Relaxed structures: ZnCO3

In ZnCO3, every Zn atom was replaced by Mg or Mn. Each began in the structure of ZnCO3, and the atoms and the lattice relaxed within its symmetry.

ZnCO3 (R-3c), relaxed in PBEsol+U (VASP):
{"group": "R-3c", "cell": {"a": 4.568, "c": 14.487}, "sites": [["C", "6a", 0, 0, 0.25], ["O", "18e", 0, 0.283, 0.75], ["Zn", "6b", 0, 0, 0]]}

ZnCO3 (R-3c), relaxed in SCAN (VASP):
{"group": "R-3c", "cell": {"a": 4.649, "c": 14.84}, "sites": [["C", "6a", 0, 0, 0.25], ["O", "18e", 0, 0.2767, 0.75], ["Zn", "6b", 0, 0, 0]]}

MgCO3 (R-3c), relaxed in PBEsol+U (VASP):
{"group": "R-3c", "cell": {"a": 4.648, "c": 14.884}, "sites": [["C", "6a", 0, 0, 0.25], ["Mg", "6b", 0, 0, 0], ["O", "18e", 0, 0.2781, 0.75]]}

MnCO3 (R-3c), spin-polarized, not the ground state, relaxed in PBEsol+U (VASP):
{"group": "R-3c", "cell": {"a": 4.787, "c": 15.488}, "sites": [["C", "6a", 0, 0, 0.25], ["Mn", "6b", 0, 0, 0], ["O", "18e", 0, 0.2704, 0.25]]}

MnCO3 (R-3c), spin-polarized, not the ground state, relaxed in r2SCAN (GPAW):
{"group": "R-3c", "cell": {"a": 4.791, "c": 15.646}, "sites": [["C", "6a", 0, 0, 0.25], ["Mn", "6b", 0, 0, 0], ["O", "18e", 0, 0.2688, 0.25]]}

MnCO3 (R-3c), spin-polarized, not the ground state, relaxed in SCAN (VASP):
{"group": "R-3c", "cell": {"a": 4.766, "c": 15.457}, "sites": [["C", "6a", 0, 0, 0.25], ["Mn", "6b", 0, 0, 0], ["O", "18e", 0, 0.2701, 0.25]]}

MnCO3 (R-3c), held on the lattice of ZnCO3, spin-polarized, relaxed in PBEsol (Quantum ESPRESSO):
{"group": "R-3c", "cell": {"a": 4.659, "c": 14.896}, "sites": [["C", "6a", 0, 0, 0.25], ["Mn", "6b", 0, 0, 0], ["O", "18e", 0, 0.276, 0.75]]}

MnCO3 (R-3c), held on the lattice of ZnCO3, spin-polarized, relaxed in PBEsol+U (VASP):
{"group": "R-3c", "cell": {"a": 4.568, "c": 14.487}, "sites": [["C", "6a", 0, 0, 0.25], ["Mn", "6b", 0, 0, 0], ["O", "18e", 0, 0.2794, 0.75]]}

MnCO3 (R-3c), held on the lattice of ZnCO3, spin-polarized, relaxed in SCAN (VASP):
{"group": "R-3c", "cell": {"a": 4.648, "c": 14.837}, "sites": [["C", "6a", 0, 0, 0.25], ["Mn", "6b", 0, 0, 0], ["O", "18e", 0, 0.2751, 0.75]]}
